Relaxed structures: Sn3Si8C3

In Sn3Si8C3, one Sn atom in 9 (site 2 of 3) was replaced by Ga or Bi. All runs used one cell of 42 atoms, in which the atoms and the lattice relaxed.

Sn3Si8C3 (Cm), relaxed in PBEsol (our DFT code):
{"group": "Cm", "cell": {"a": 5.919, "b": 3.42, "c": 24.695, "beta": 94.63}, "sites": [["C", "2a", 0.0879, 0, 0.271], ["C", "2a", 0.11, 0, 0.3358], ["C", "2a", 0.4993, 0, 0.5018], ["Si", "2a", 0.0243, 0.5, 0.5767], ["Si", "2a", 0.1381, 0.5, 0.9002], ["Si", "2a", 0.2057, 0, 0.6213], ["Si", "2a", 0.2405, 0, 0.7152], ["Si", "2a", 0.285, 0.5, 0.3606], ["Si", "2a", 0.4119, 0, 0.2434], ["Si", "2a", 0.422, 0.5, 0.7589], ["Si", "2a", 0.4559, 0.5, 0.8534], ["Sn", "2a", 0.1732, 0.5, 0.0098], ["Sn", "2a", 0.321, 0.5, 0.4668], ["Sn", "2a", 0.3753, 0, 0.135]]}

Sn3Si8C3 (Cm), relaxed in r2SCAN (VASP):
{"group": "Cm", "cell": {"a": 6.009, "b": 3.472, "c": 24.749, "beta": 94.95}, "sites": [["C", "2a", 0.391, 0.5, 0.6611], ["C", "2a", 0.4139, 0.5, 0.7263], ["C", "2a", 0.4997, 0, 0.496], ["Si", "2a", 0.0443, 0, 0.15], ["Si", "2a", 0.0772, 0, 0.2442], ["Si", "2a", 0.0905, 0.5, 0.7538], ["Si", "2a", 0.2155, 0, 0.6362], ["Si", "2a", 0.2584, 0.5, 0.2852], ["Si", "2a", 0.2921, 0.5, 0.3791], ["Si", "2a", 0.3625, 0, 0.1069], ["Si", "2a", 0.4734, 0, 0.4209], ["Sn", "2a", 0.1301, 0.5, 0.8623], ["Sn", "2a", 0.1783, 0, 0.5299], ["Sn", "2a", 0.3231, 0, 0.998]]}

Ga substituting for Sn (site 2 of 3) in Sn3Si8C3 (Cm), 1 in 9, relaxed in PBEsol (our DFT code) (doubtful: the cells may differ in a second way, such as a distortion that only some of them made, so their differences needn't come from the stated change):
42
Lattice="-5.1028 -2.9461 -0.1743 0.0072 -5.9047 -0.0871 2.317 1.3377 24.5654" pbc="T T T"
Sn -2.295 -5.283 0.092
Sn -0.612 -2.304 0.18
Ga -4.069 -2.349 0.36
Sn -4.492 -6.572 3.017
Sn -2.828 -3.562 3.104
Sn -1.076 -0.621 3.204
Si -2.868 -3.619 5.779
Si 0.542 -3.633 5.866
Si -1.161 -0.67 5.869
C -2.879 -5.601 6.426
C -1.18 -2.651 6.513
C 0.518 0.299 6.611
C -2.921 -5.625 8.021
C -1.222 -2.675 8.108
C 0.477 0.275 8.203
Si -1.236 -4.653 8.693
Si -2.941 -1.698 8.693
Si 0.462 -1.703 8.78
Sn -1.304 -4.694 11.307
Sn -3.008 -1.737 11.306
Sn 0.393 -1.741 11.394
C -3.028 -3.718 12.138
C 0.377 -3.722 12.225
C -1.329 -0.767 12.233
Si -3.075 -3.745 13.981
Si 0.329 -3.749 14.068
Si -1.377 -0.795 14.078
Si -3.103 -5.726 15.061
Si -1.401 -2.783 15.148
Si 0.302 0.174 15.235
Si -3.158 -5.754 17.37
Si -1.452 -2.817 17.457
Si 0.257 0.148 17.544
Si -1.475 -4.804 18.517
Si -3.169 -1.83 18.522
Si 0.212 -1.834 18.604
Si -1.515 -4.921 20.841
Si 0.091 -1.81 20.928
Si 1.98 1.143 21.026
Si 0.16 -3.846 21.969
Si 1.859 -0.897 22.056
Si -1.547 -0.893 22.263

Ga substituting for Sn (site 2 of 3) in Sn3Si8C3 (Cm), 1 in 9, relaxed in r2SCAN (VASP) (doubtful: the cells may differ in a second way, such as a distortion that only some of them made, so their differences needn't come from the stated change):
42
Lattice="-5.1728 -2.9865 -0.1543 0.0086 -5.9878 -0.0771 2.2739 1.3129 24.6645" pbc="T T T"
Sn -2.225 -5.302 0.001
Ga -4.053 -2.34 -0.004
Sn -0.523 -2.277 0.078
Sn -4.618 -6.672 3.137
Sn -2.905 -3.665 3.214
Sn -1.164 -0.672 3.314
Si -2.973 -3.712 5.896
Si 0.48 -3.72 5.973
Si -1.251 -0.722 5.981
C -2.985 -5.719 6.554
C -1.264 -2.727 6.631
C 0.456 0.264 6.711
C -3.022 -5.739 8.162
C -1.3 -2.749 8.239
C 0.421 0.243 8.318
Si -1.312 -4.753 8.824
Si -3.042 -1.756 8.824
Si 0.41 -1.761 8.901
Sn -1.37 -4.786 11.445
Sn -3.1 -1.79 11.445
Sn 0.351 -1.795 11.522
C -3.113 -3.795 12.264
C 0.338 -3.8 12.341
C -1.392 -0.804 12.342
Si -3.154 -3.819 14.113
Si 0.297 -3.824 14.19
Si -1.434 -0.828 14.191
Si -3.172 -5.825 15.134
Si -1.45 -2.836 15.211
Si 0.272 0.157 15.288
Si -3.224 -5.853 17.449
Si -1.499 -2.867 17.526
Si 0.221 0.128 17.603
Si -1.518 -4.874 18.529
Si -3.247 -1.874 18.523
Si 0.201 -1.879 18.606
Si -1.566 -4.934 20.85
Si 0.125 -1.891 20.928
Si 1.908 1.101 20.999
Si 0.14 -3.917 21.969
Si 1.859 -0.922 22.046
Si -1.597 -0.922 22.068

Bi substituting for Sn (site 2 of 3) in Sn3Si8C3 (Cm), 1 in 9, relaxed in PBEsol (our DFT code):
42
Lattice="-5.1567 -2.9772 -0.0027 0.0023 -5.9584 -0.0014 1.7286 0.998 24.6283" pbc="T T T"
Bi -3.455 -1.995 0.034
Sn -1.739 -4.975 0.207
Sn -0.019 -2 0.208
Sn -3.417 -3.976 3.368
Sn 0.007 -3.952 3.369
Sn -1.694 -0.978 3.369
Si -3.418 -3.961 6.027
Si 0.02 -3.961 6.029
Si -1.7 -0.982 6.029
C -3.418 -5.947 6.709
C -1.7 -2.968 6.71
C 0.018 0.01 6.711
C -3.42 -5.948 8.3
C -1.702 -2.969 8.301
C 0.016 0.009 8.302
Si -1.702 -4.956 8.91
Si -3.423 -1.976 8.91
Si 0.016 -1.977 8.911
Sn -1.707 -4.958 11.525
Sn -3.428 -1.979 11.525
Sn 0.012 -1.98 11.526
C -3.426 -3.965 12.374
C 0.012 -3.966 12.375
C -1.708 -0.986 12.372
Si -3.427 -3.965 14.222
Si 0.012 -3.966 14.224
Si -1.709 -0.987 14.22
Si -3.424 -5.952 15.292
Si -1.707 -2.971 15.293
Si 0.009 0.005 15.294
Si -3.438 -5.963 17.605
Si -1.724 -2.977 17.606
Si -0.008 -0.005 17.607
Si -1.723 -4.963 18.658
Si -3.449 -1.991 18.659
Si -0.001 -1.992 18.659
Si -1.733 -4.917 20.981
Si -3.503 -2.022 20.983
Si 0.034 -2.024 20.983
Si -1.733 -1 21.975
Si -3.452 -3.98 22.141
Si -0.014 -3.98 22.143

Bi substituting for Sn (site 2 of 3) in Sn3Si8C3 (Cm), 1 in 9, relaxed in r2SCAN (VASP):
42
Lattice="-5.2197 -3.0136 -0.0062 0.001 -6.0289 -0.0031 1.762 1.0173 24.7858" pbc="T T T"
Sn -3.457 -4.026 3.48
Sn 0.006 -3.997 3.483
Sn -1.702 -0.983 3.484
Si -3.459 -4.008 6.147
Si 0.02 -4.007 6.15
Si -1.719 -0.992 6.15
C -3.46 -6.017 6.829
C -1.72 -3.003 6.832
C 0.02 0.011 6.835
C -3.462 -6.019 8.432
C -1.722 -3.004 8.435
C 0.018 0.01 8.438
Si -1.723 -5.014 9.047
Si -3.463 -1.999 9.047
Si 0.017 -2 9.05
Sn -1.725 -5.016 11.668
Sn -3.466 -2.001 11.668
Sn 0.015 -2.001 11.671
C -3.466 -4.011 12.5
C 0.014 -4.011 12.503
C -1.726 -0.997 12.503
Si -3.467 -4.011 14.354
Si 0.013 -4.012 14.357
Si -1.727 -0.997 14.357
Si -3.467 -6.021 15.377
Si -1.728 -3.007 15.38
Si 0.012 0.007 15.383
Si -3.471 -6.024 17.691
Si -1.732 -3.009 17.694
Si 0.007 0.004 17.697
Si -1.733 -5.019 18.691
Si -3.474 -2.006 18.691
Si 0.008 -2.006 18.694
Si -1.736 -4.993 21.013
Si -3.502 -2.022 21.013
Si 0.029 -2.022 21.016
Si -1.737 -1.003 21.996
Si -3.476 -4.017 22.078
Si 0.004 -4.017 22.081
Sn 0.005 -4.018 24.749
Bi -1.738 -1.003 24.683
Sn 1.743 -1.001 24.752
